LaCo5Ga (P63/mmc)

The starting structure is that of LaNi5Sn (P63/mmc), with Ni replaced by Co, and Sn replaced by Ga.

VASP relaxed the atoms and the lattice in PBE, with PBE PAW potentials (Co, Ga_d, La), a 520 eV cutoff, Gaussian smearing of 0.1 eV and 6×6×2 k-points along the computed cell's own vectors. The spins are collinear and spin–orbit coupling is left out, so no moment has an orbital part. An atom's moment is the part within a sphere round it, so the atoms' moments needn't add up to the cell's. In a test, such moments on V to Ni lay typically 0.2 to 0.4 μB from measured ordered moments.

Computing times, on virtual CPUs of a shared Intel Xeon server
Method | k-points | Work | Runs | Total CPU time
PBE (VASP) | 6×6×2 | 1 cell of 28 atoms, relaxed | 2 | 4.7 h
A total includes any relaxation, mostly from another method's geometry, and further runs for band edges, spin states, other properties or references, whose cells and meshes can differ.

The PBE formation energy is against the pure elements, each relaxed by the same method, and has no fitted corrections. In a test on known compounds, such values lay typically 0.05 eV per atom from measured enthalpies, and over 0.18 in one case of ten. It doesn't show whether the crystal is stable against other compounds.

The crystal is hexagonal (P63/mmc). Its 28-atom cell in JSON:
{"lattice_angstrom": [[4.8548, 0.0, 0.0], [-2.4274, 4.2043, 0.0], [0.0, 0.0, 19.6809]], "species": ["Co", "Co", "Co", "Co", "Co", "Co", "Co", "Co", "Co", "Co", "Co", "Co", "Co", "Co", "Co", "Co", "Co", "Co", "Co", "Co", "Ga", "Ga", "Ga", "Ga", "La", "La", "La", "La"], "fractional": [[0.1648, 0.3296, 0.8554], [0.6704, 0.8352, 0.8554], [0.1648, 0.8352, 0.8554], [0.8352, 0.6704, 0.1446], [0.3296, 0.1648, 0.1446], [0.8352, 0.1648, 0.1446], [0.8352, 0.6704, 0.3554], [0.3296, 0.1648, 0.3554], [0.8352, 0.1648, 0.3554], [0.1648, 0.3296, 0.6446], [0.6704, 0.8352, 0.6446], [0.1648, 0.8352, 0.6446], [0.6667, 0.3333, 0.4535], [0.3333, 0.6667, 0.5465], [0.3333, 0.6667, 0.9535], [0.6667, 0.3333, 0.0465], [0.6667, 0.3333, 0.25], [0.3333, 0.6667, 0.75], [0.0, 0.0, 0.75], [0.0, 0.0, 0.25], [0.6667, 0.3333, 0.9155], [0.3333, 0.6667, 0.0845], [0.3333, 0.6667, 0.4155], [0.6667, 0.3333, 0.5845], [0.6667, 0.3333, 0.75], [0.3333, 0.6667, 0.25], [0.0, 0.0, 0.0], [0.0, 0.0, 0.5]]}

Spin moments in μB, in the same order of atoms:
PBE: 1.39 1.39 1.39 1.39 1.39 1.39 1.39 1.39 1.39 1.39 1.39 1.39 0.95 0.95 0.95 0.95 1.52 1.52 1.32 1.32 −0.07 −0.07 −0.07 −0.07 −0.17 −0.17 −0.16 −0.16

Net spin moment of the 28-atom cell: PBE gives 24.09 μB
Formation energy: PBE gives −0.092 eV/atom
Volume: PBE gives 14.35 Å³ per atom

In PBE the state given has parallel spins, and no gap or one of under 0.1 eV. Its spins started with sizes of 2.5 μB on Co. The crystal was relaxed from a start with parallel spins. No other order was tried, so the true one is left open. The relaxation kept the symmetry of the atoms and their starting spins. Any distortions of under 0.02 Å were then averaged out.